Relaxed structures: Pb2SSe

One point defect at a time was put into Pb2SSe: Se vacancy; Pb-on-Se antisite. The perfect cell has 52 atoms. Its lattice was held, and the atoms relaxed.

A neutral Se vacancy in Pb2SSe (R-3m), 52-atom cell, relaxed in PBEsol:
{"group": "R-3", "cell": {"a": 15.29, "c": 20.825}, "sites": [["Pb", "6c", 0, 0, 0.2472], ["Pb", "18f", 0.026, 0.4363, 0.4201], ["Pb", "18f", 0.0267, 0.4359, 0.9137], ["Pb", "18f", 0.0496, 0.875, 0.085], ["Pb", "18f", 0.0506, 0.8703, 0.5797], ["S", "3b", 0, 0, 0.5], ["S", "18f", 0.0194, 0.4345, 0.1688], ["S", "18f", 0.0508, 0.872, 0.8335], ["Se", "18f", 0.0271, 0.4366, 0.6672], ["Se", "18f", 0.0503, 0.8711, 0.3342]]}

A neutral Pb-on-Se antisite in Pb2SSe (R-3m), 52-atom cell, spin-polarized, relaxed in PBEsol:
{"group": "R-3", "cell": {"a": 15.29, "c": 20.825}, "sites": [["Pb", "3a", 0, 0, 0], ["Pb", "6c", 0, 0, 0.2469], ["Pb", "18f", 0.0249, 0.4357, 0.4196], ["Pb", "18f", 0.0259, 0.436, 0.9143], ["Pb", "18f", 0.0502, 0.8711, 0.5798], ["Pb", "18f", 0.0525, 0.8706, 0.089], ["S", "3b", 0, 0, 0.5], ["S", "18f", 0.0285, 0.4367, 0.1657], ["S", "18f", 0.0522, 0.8713, 0.832], ["Se", "18f", 0.0248, 0.4361, 0.6666], ["Se", "18f", 0.0512, 0.8718, 0.333]]}
